Trigonal Mo4S2Se5Te from first principles

The starting structure is that of MoSe2 (P6_3/mmc), with 1/8 of the Se replaced by Te and 1/4 of the Se replaced by S in one ordered arrangement.

Method
The geometry is from PBE+D3(BJ) (GPAW, 500 eV cutoff) under symmetry constraints. Values from the machine-learned potential PET-OMat-S+D3(BJ) follow a separate relaxation.

Computing times, on virtual CPUs of a shared server
Method | k-points | One run
PBE+D3(BJ) (GPAW) | 9×9×1 | 2.2 min on 6 CPUs
HSE06 (VASP) | 5×5×1 | not given
PET-OMat-S+D3(BJ) | n/a | under 1 s on 1 CPU
One run is the wall time to compute the 12-atom cell from scratch, at fixed geometry with those k-points, plus any analysis of its bands, orbitals and charges, which differs between methods.

The formation energy's elemental references include the S8 molecule.

Structure
The crystal is trigonal, P3m1 (No. 156), with a = 3.267 Å, c = 25.325 Å. Its sites are S 1b (1/3, 2/3, 0.5625), 1b (1/3, 2/3, 0.1858); Se 1a (0, 0, 0.8078), 1b (1/3, 2/3, 0.6889), 1a (0, 0, 0.9403), 1b (1/3, 2/3, 0.0593), 1a (0, 0, 0.4467); Mo 1a (0, 0, 0.6223), 1b (1/3, 2/3, 0.8741), 1a (0, 0, 0.1260), 1b (1/3, 2/3, 0.3811); Te 1a (0, 0, 0.3053).

Properties
Property | Method and value
Formation energy (eV/atom) | PBE+D3(BJ) gives −0.696, PET-OMat-S+D3(BJ) gives −0.697
Bulk modulus (GPa) | PET-OMat-S+D3(BJ) gives 59

mBJ in the program VASP has no result, as it failed a test of convergence.

Stability
At 0 K, PET-OMat-S+D3(BJ) finds no imaginary vibration in a supercell of 48 atoms.